Relaxed structures: BiRuO3

In BiRuO3, every Ru atom was replaced by Ti or Fe. Each began in the structure of BiRuO3, and the atoms and the lattice relaxed within its symmetry.

BiRuO3 (P4mm), unstable to distortion according to a learned potential, relaxed in PBEsol (VASP):
{"group": "P4mm", "cell": {"a": 4.042, "c": 3.844}, "sites": [["Bi", "1b", 0.5, 0.5, 0.0203], ["O", "1a", 0, 0, 0.9183], ["O", "2c", 0, 0.5, 0.3415], ["Ru", "1a", 0, 0, 0.4204]]}

BiTiO3 (P4mm), unstable to distortion according to a learned potential, relaxed in PBEsol (VASP):
{"group": "P4mm", "cell": {"a": 3.946, "c": 4.018}, "sites": [["Bi", "1b", 0.5, 0.5, 0.0053], ["O", "1a", 0, 0, 0.8919], ["O", "2c", 0, 0.5, 0.3522], ["Ti", "1a", 0, 0, 0.4403]]}

BiFeO3 (P4mm), spin-polarized, not the ground state, unstable to distortion according to a learned potential, relaxed in PBEsol (VASP):
{"group": "P4mm", "cell": {"a": 3.698, "c": 4.787}, "sites": [["Bi", "1b", 0.5, 0.5, 0.0442], ["Fe", "1a", 0, 0, 0.4796], ["O", "1a", 0, 0, 0.8593], ["O", "2c", 0, 0.5, 0.3295]]}

BiFeO3 (P4mm), held on the lattice of BiRuO3, spin-polarized, relaxed in PBEsol (VASP):
{"group": "P4mm", "cell": {"a": 4.042, "c": 3.844}, "sites": [["Bi", "1b", 0.5, 0.5, 0.0325], ["Fe", "1a", 0, 0, 0.4029], ["O", "1a", 0, 0, 0.8899], ["O", "2c", 0, 0.5, 0.3583]]}
